Crystal record: Ru2PdTiSi2 (P-6m2)

This crystal was built from Ru2PdNiSi2 (P-6m2; itself made from Ni2Si by substitution) by replacing Ni by Pt, then replacing Pt by Ti.

Method
The geometry is from PBE (our DFT code, 420 eV cutoff) under symmetry constraints. Values from the machine-learned potential SevenNet-0, r2SCAN (our DFT code) and LDA (VASP) follow a separate relaxation.

Computing times, on virtual CPUs of a shared Intel Xeon (Granite Rapids) server
Method | k-points | One run
PBE (our DFT code) | 11×11×7 | 75 s on 1 CPU
LDA (VASP) | 11×11×7 | not given
r2SCAN (our DFT code) | 11×11×7 | 66 s on 1 CPU
SevenNet-0 | n/a | under 1 s on 1 CPU
One run is the wall time to compute the 6-atom cell from scratch, at fixed geometry with those k-points, plus any analysis of its bands, orbitals and charges, which differs between methods.

A machine-learned potential finds that this structure, once disturbed, distorts and gains at least 253 meV per atom. The density of states is a broadened average over interpolated bands, and can be 20% or more from the value at the Fermi level itself.

Properties
Method | Formation energy (eV/atom) | Volume per atom (Å³) | Density of states at E_F (states/eV per atom)
PBE | −0.256 | 14.09 | 0.96
SevenNet-0 | −0.502 | 13.81 | n/a
r2SCAN | −0.250 | 13.82 | 0.86
LDA | −0.295 | 13.39 | 0.93

It has no band gap in PBE, and the states at the Fermi level are mainly Ru d and Ti d.

Stability
At 0 K, SevenNet-0 finds it unstable against strain.

Structure
The crystal is hexagonal (P-6m2). Its primitive cell in JSON:
{"lattice_angstrom": [[4.2204, 0.0, 0.0], [-2.1102, 3.655, 0.0], [0.0, 0.0, 5.4813]], "species": ["Si", "Si", "Ti", "Ru", "Ru", "Pd"], "fractional": [[0.3333, 0.6667, 0.0], [0.0, 0.0, 0.5], [0.0, 0.0, 0.0], [0.6667, 0.3333, 0.2446], [0.6667, 0.3333, 0.7554], [0.3333, 0.6667, 0.5]]}